Relaxed structures: Al3PAs2

In Al3PAs2, every Al atom was replaced by Ga or In. Each began in the structure of Al3PAs2, and the atoms and the lattice relaxed within its symmetry.

Al3PAs2 (Imm2), relaxed in LDA (ABINIT):
{"group": "Imm2", "cell": {"a": 3.932, "b": 11.788, "c": 5.553}, "sites": [["Al", "2a", 0, 0, 0.0106], ["Al", "4d", 0, 0.3374, 0.9948], ["As", "4d", 0, 0.166, 0.7505], ["P", "2b", 0, 0.5, 0.7488]]}

Ga3PAs2 (Imm2), relaxed in LDA (ABINIT):
{"group": "Imm2", "cell": {"a": 3.913, "b": 11.727, "c": 5.523}, "sites": [["As", "4d", 0, 0.166, 0.2496], ["Ga", "2a", 0, 0, 0.9887], ["Ga", "4d", 0, 0.3378, 0.0056], ["P", "2b", 0, 0.5, 0.251]]}

Ga3PAs2 (Imm2), held on the lattice of Al3PAs2, relaxed in r2SCAN (VASP):
{"group": "Imm2", "cell": {"a": 3.967, "b": 11.894, "c": 5.604}, "sites": [["As", "4d", 0, 0.166, 0.2497], ["Ga", "2a", 0, 0, 0.9888], ["Ga", "4d", 0, 0.3377, 0.0056], ["P", "2b", 0, 0.5, 0.2506]]}

Ga3PAs2 (Imm2), held on the lattice of Al3PAs2, relaxed in PBEsol (VASP):
{"group": "Imm2", "cell": {"a": 3.97, "b": 11.9, "c": 5.605}, "sites": [["As", "4d", 0, 0.166, 0.2496], ["Ga", "2a", 0, 0, 0.9884], ["Ga", "4d", 0, 0.338, 0.0057], ["P", "2b", 0, 0.5, 0.2509]]}

Ga3PAs2 (Imm2), held on the lattice of Al3PAs2, relaxed in LDA (ABINIT):
{"group": "Imm2", "cell": {"a": 3.932, "b": 11.788, "c": 5.553}, "sites": [["As", "4d", 0, 0.166, 0.7504], ["Ga", "2a", 0, 0, 0.0112], ["Ga", "4d", 0, 0.3378, 0.9945], ["P", "2b", 0, 0.5, 0.7491]]}
